Trigonal HgZn5S3Se3 from first principles

The starting structure is that of ZnS (F-43m), with 1/2 of the S replaced by Se and 1/6 of the Zn replaced by Hg in one ordered arrangement.

Method
The geometry is from PBEsol (GPAW, 500 eV cutoff) under symmetry constraints. Values from the machine-learned potential MACE-MPA-0+D3(BJ) follow a separate relaxation.

Computing times, on virtual CPUs of a shared server
Method | k-points | One run
PBEsol (GPAW) | 7×7×1 | 2.7 min on 2 CPUs
r2SCAN+D3(BJ) (VASP) | 7×7×1 | not given
HSE06 (VASP) | 4×4×1 | not given
MACE-MPA-0+D3(BJ) | n/a | under 1 s on 1 CPU
One run is the wall time to compute the 12-atom cell from scratch, at fixed geometry with those k-points, plus any analysis of its bands, orbitals and charges, which differs between methods.

The formation energy's elemental references include the S8 molecule.

Properties
Method | Formation energy (eV/atom) | Bulk modulus (GPa) | Shear modulus (GPa)
PBEsol | −0.629 | 68 | 27
MACE-MPA-0+D3(BJ) | −0.652 | 66 | 25

Stability
At 0 K, MACE-MPA-0+D3(BJ) finds no imaginary vibration in a supercell of 48 atoms.

Structure
Trigonal, P3m1 (No. 156), with a = 3.940 Å, c = 19.410 Å
S 1c (2/3, 1/3, 0.7144), 1b (1/3, 2/3, 0.5296), 1a (0, 0, 0.3744)
Zn 1a (0, 0, 0.0014), 1c (2/3, 1/3, 0.8329), 1a (0, 0, 0.4943), 1c (2/3, 1/3, 0.3389), 1b (1/3, 2/3, 0.1700)
Se 1a (0, 0, 0.8762), 1c (2/3, 1/3, 0.2134), 1b (1/3, 2/3, 0.0448)
Hg 1b (1/3, 2/3, 0.6595)

Hg has 4 S at 2.51 to 2.52 Å.